Relaxed structures: Sc3In2Al3N8

In Sc3In2Al3N8, one Al atom in 6 (site 1 of 2) was replaced by Si or Sn. All runs used one cell of 32 atoms, in which the atoms and the lattice relaxed.

Sc3In2Al3N8 (P2/m), relaxed in r2SCAN:
{"group": "P2/m", "cell": {"a": 5.348, "b": 6.24, "c": 5.367, "beta": 109.29}, "sites": [["Al", "1g", 0.5, 0, 0.5], ["Al", "2j", 0.5, 0.2402, 0], ["In", "1b", 0, 0.5, 0], ["In", "1h", 0.5, 0.5, 0.5], ["N", "2m", 0.2664, 0, 0.7529], ["N", "2n", 0.2614, 0.5, 0.7685], ["N", "4o", 0.2694, 0.2319, 0.2506], ["Sc", "1a", 0, 0, 0], ["Sc", "2k", 0, 0.2463, 0.5]]}

Sc3In2Al3N8 (P2/m), relaxed in PBEsol:
{"group": "P2/m", "cell": {"a": 5.331, "b": 6.224, "c": 5.357, "beta": 109.32}, "sites": [["Al", "1g", 0.5, 0, 0.5], ["Al", "2j", 0.5, 0.2407, 0], ["In", "1b", 0, 0.5, 0], ["In", "1h", 0.5, 0.5, 0.5], ["N", "2m", 0.2645, 0, 0.7523], ["N", "2n", 0.2614, 0.5, 0.7686], ["N", "4o", 0.2688, 0.2313, 0.2508], ["Sc", "1a", 0, 0, 0], ["Sc", "2k", 0, 0.2463, 0.5]]}

Sc3In2Al3N8 (P2/m), relaxed in r2SCAN+D3(BJ)-ATM:
{"group": "P2/m", "cell": {"a": 5.335, "b": 6.224, "c": 5.355, "beta": 109.31}, "sites": [["Al", "1g", 0.5, 0, 0.5], ["Al", "2j", 0.5, 0.2404, 0], ["In", "1b", 0, 0.5, 0], ["In", "1h", 0.5, 0.5, 0.5], ["N", "2m", 0.2665, 0, 0.7529], ["N", "2n", 0.2616, 0.5, 0.7687], ["N", "4o", 0.2694, 0.232, 0.2507], ["Sc", "1a", 0, 0, 0], ["Sc", "2k", 0, 0.2463, 0.5]]}

Si substituting for Al (site 1 of 2) in Sc3In2Al3N8 (P2/m), 1 in 6, relaxed in r2SCAN:
{"group": "P2/m", "cell": {"a": 6.204, "b": 6.222, "c": 8.703, "beta": 90.27}, "sites": [["Al", "1c", 0, 0, 0.5], ["Al", "4o", 0.2515, 0.2397, 0.75], ["In", "1b", 0, 0.5, 0], ["In", "1e", 0.5, 0.5, 0], ["In", "1f", 0, 0.5, 0.5], ["In", "1h", 0.5, 0.5, 0.5], ["N", "2m", 0.0126, 0, 0.7424], ["N", "2m", 0.4906, 0, 0.764], ["N", "2n", 0.0215, 0.5, 0.7575], ["N", "2n", 0.4848, 0.5, 0.747], ["N", "4o", 0.2398, 0.2325, 0.5104], ["N", "4o", 0.2719, 0.2215, 0.9901], ["Sc", "1a", 0, 0, 0], ["Sc", "1g", 0.5, 0, 0.5], ["Sc", "4o", 0.2487, 0.2454, 0.2511], ["Si", "1d", 0.5, 0, 0]]}

Si substituting for Al (site 1 of 2) in Sc3In2Al3N8 (P2/m), 1 in 6, relaxed in PBEsol:
{"group": "P2/m", "cell": {"a": 6.186, "b": 6.206, "c": 8.681, "beta": 90.2}, "sites": [["Al", "1c", 0, 0, 0.5], ["Al", "4o", 0.2518, 0.2399, 0.7501], ["In", "1b", 0, 0.5, 0], ["In", "1e", 0.5, 0.5, 0], ["In", "1f", 0, 0.5, 0.5], ["In", "1h", 0.5, 0.5, 0.5], ["N", "2m", 0.0114, 0, 0.7431], ["N", "2m", 0.4922, 0, 0.7631], ["N", "2n", 0.0213, 0.5, 0.7573], ["N", "2n", 0.485, 0.5, 0.747], ["N", "4o", 0.24, 0.2318, 0.5099], ["N", "4o", 0.272, 0.2205, 0.9905], ["Sc", "1a", 0, 0, 0], ["Sc", "1g", 0.5, 0, 0.5], ["Sc", "4o", 0.2483, 0.2455, 0.2511], ["Si", "1d", 0.5, 0, 0]]}

Si substituting for Al (site 1 of 2) in Sc3In2Al3N8 (P2/m), 1 in 6, relaxed in r2SCAN+D3(BJ)-ATM:
{"group": "P2/m", "cell": {"a": 6.187, "b": 6.205, "c": 8.683, "beta": 90.27}, "sites": [["Al", "1c", 0, 0, 0.5], ["Al", "4o", 0.2514, 0.2399, 0.75], ["In", "1b", 0, 0.5, 0], ["In", "1e", 0.5, 0.5, 0], ["In", "1f", 0, 0.5, 0.5], ["In", "1h", 0.5, 0.5, 0.5], ["N", "2m", 0.0127, 0, 0.7424], ["N", "2m", 0.4905, 0, 0.7642], ["N", "2n", 0.0215, 0.5, 0.7575], ["N", "2n", 0.4845, 0.5, 0.747], ["N", "4o", 0.2398, 0.2325, 0.5104], ["N", "4o", 0.2717, 0.2217, 0.9901], ["Sc", "1a", 0, 0, 0], ["Sc", "1g", 0.5, 0, 0.5], ["Sc", "4o", 0.2487, 0.2455, 0.2511], ["Si", "1d", 0.5, 0, 0]]}

Sn substituting for Al (site 1 of 2) in Sc3In2Al3N8 (P2/m), 1 in 6, relaxed in r2SCAN:
{"group": "P2/m", "cell": {"a": 6.274, "b": 6.278, "c": 8.791, "beta": 90.04}, "sites": [["Al", "1c", 0, 0, 0.5], ["Al", "4o", 0.246, 0.2452, 0.2554], ["In", "1b", 0, 0.5, 0], ["In", "1e", 0.5, 0.5, 0], ["In", "1f", 0, 0.5, 0.5], ["In", "1h", 0.5, 0.5, 0.5], ["N", "2m", 0.0124, 0, 0.2589], ["N", "2m", 0.4883, 0, 0.2495], ["N", "2n", 0.0188, 0.5, 0.2476], ["N", "2n", 0.4828, 0.5, 0.254], ["N", "4o", 0.2392, 0.2329, 0.4904], ["N", "4o", 0.2526, 0.2406, 0.0117], ["Sc", "1a", 0, 0, 0], ["Sc", "1g", 0.5, 0, 0.5], ["Sc", "4o", 0.2457, 0.2478, 0.7436], ["Sn", "1d", 0.5, 0, 0]]}

Sn substituting for Al (site 1 of 2) in Sc3In2Al3N8 (P2/m), 1 in 6, relaxed in PBEsol:
{"group": "P2/m", "cell": {"a": 6.255, "b": 6.263, "c": 8.771, "beta": 90.1}, "sites": [["Al", "1c", 0, 0, 0.5], ["Al", "4o", 0.2463, 0.2453, 0.2551], ["In", "1b", 0, 0.5, 0], ["In", "1e", 0.5, 0.5, 0], ["In", "1f", 0, 0.5, 0.5], ["In", "1h", 0.5, 0.5, 0.5], ["N", "2m", 0.011, 0, 0.258], ["N", "2m", 0.4897, 0, 0.2505], ["N", "2n", 0.0182, 0.5, 0.2476], ["N", "2n", 0.4833, 0.5, 0.2539], ["N", "4o", 0.2394, 0.2322, 0.4908], ["N", "4o", 0.252, 0.2405, 0.0117], ["Sc", "1a", 0, 0, 0], ["Sc", "1g", 0.5, 0, 0.5], ["Sc", "4o", 0.2456, 0.2478, 0.7435], ["Sn", "1d", 0.5, 0, 0]]}

Sn substituting for Al (site 1 of 2) in Sc3In2Al3N8 (P2/m), 1 in 6, relaxed in r2SCAN+D3(BJ)-ATM:
{"group": "P2/m", "cell": {"a": 6.258, "b": 6.261, "c": 8.772, "beta": 90.05}, "sites": [["Al", "1c", 0, 0, 0.5], ["Al", "4o", 0.2461, 0.2452, 0.2553], ["In", "1b", 0, 0.5, 0], ["In", "1e", 0.5, 0.5, 0], ["In", "1f", 0, 0.5, 0.5], ["In", "1h", 0.5, 0.5, 0.5], ["N", "2m", 0.0124, 0, 0.2588], ["N", "2m", 0.488, 0, 0.2495], ["N", "2n", 0.0188, 0.5, 0.2476], ["N", "2n", 0.4826, 0.5, 0.2539], ["N", "4o", 0.2392, 0.2329, 0.4904], ["N", "4o", 0.2525, 0.2407, 0.0117], ["Sc", "1a", 0, 0, 0], ["Sc", "1g", 0.5, 0, 0.5], ["Sc", "4o", 0.2457, 0.2479, 0.7437], ["Sn", "1d", 0.5, 0, 0]]}
